Crystal record: Hg2Mn3S2Te3 (R3m)

Hg2Mn3S2Te3 was modelled from Hg2Zn3S2Te3 (R3m; itself made from ZnTe by substitution) by replacing Zn by Mn.

How was it computed?
Our DFT code relaxed the cell in r2SCAN, with our DFT code's soft PAW datasets, plane waves to 500 eV, Gaussian smearing of 0.1 eV. A copy was also relaxed with PBEsol (our DFT code) and the machine-learned potential PET-OMat-S.

Computing times, on virtual CPUs of a shared AMD EPYC server
Method | k-points | One run
r2SCAN (our DFT code) | 9×9×9 | 2.3 min on 8 CPUs
r2SCAN (VASP) | 9×9×9 | not given
PBEsol (our DFT code) | 9×9×9 | 3.1 min on 4 CPUs
r2SCAN (our DFT code, second run) | 9×9×9 | 5.1 min on 6 CPUs
HSE06 (our DFT code) | 5×5×5 | 93 s on 12 CPUs
PET-OMat-S | n/a | under 1 s on 1 CPU
PBEsol+DMFT (w2dynamics) | 10×10×10 | not given
One run is the wall time to compute the 10-atom cell from scratch, at fixed geometry with those k-points, plus any analysis of its bands, orbitals and charges, which differs between methods. DMFT's k-points and times are for primitive cells, which can have fewer atoms, and one run covers its bands and all the iterations of its loop.

The formation energy's elemental references include antiferromagnetic fcc Mn and the S8 molecule. Bulk Hg2Mn3S2Te3 was computed with parallel spins. At its relaxed geometry under PBEsol, the lower of two antiparallel starts ends about 160 meV per magnetic atom lower, so the moment, gap and stability given are not the ground state's.

Where are the atoms?
The crystal is trigonal (R3m). Its primitive cell in fractional coordinates:
a, b, c = 4.361, 4.361, 17.983 Å; α, β, γ = 90°, 96.96°, 120°
S 0.294 0.147 0.441
S 0.7089 0.3544 0.0633
Mn 0.7996 0.8998 0.6994
Mn 0.2046 0.1023 0.3068
Mn 0.395 0.6975 0.0925
Te 0.9014 0.9507 0.8521
Te 0.0955 0.5477 0.6432
Te 0.4986 0.7493 0.2478
Hg 0.6134 0.3067 0.9201
Hg 0.9891 0.4945 0.4836

What is known of its stability?
At 0 K, PET-OMat-S finds no imaginary vibration in a supercell of 40 atoms.

What does the calculation predict?
Formation energy (eV/atom): r2SCAN gives −0.479, PBEsol gives −0.053, PET-OMat-S gives −0.163
Spin moment per atom (μB): r2SCAN gives 1.50, PBEsol gives 1.46
Volume per atom (Å³): r2SCAN gives 29.33, PBEsol gives 27.83, PET-OMat-S gives 29.57
Bulk modulus (GPa): PET-OMat-S gives 39

It has no band gap in r2SCAN. Dynamical mean-field theory (PBEsol+DMFT in w2dynamics; U = 6 eV and J = 0.76 eV on Mn d; a static U of 3 eV on S p and 2 eV on Te p) describes the paramagnet at 600 K. Such results depend on U and J, and a gap is typically 0.6 eV off. The paramagnet is an insulator, whose states are 18% Mn d just below the gap and 85% just above. It has a gap of about 0.2 eV and unscreened d moments of up to 4.6 μB.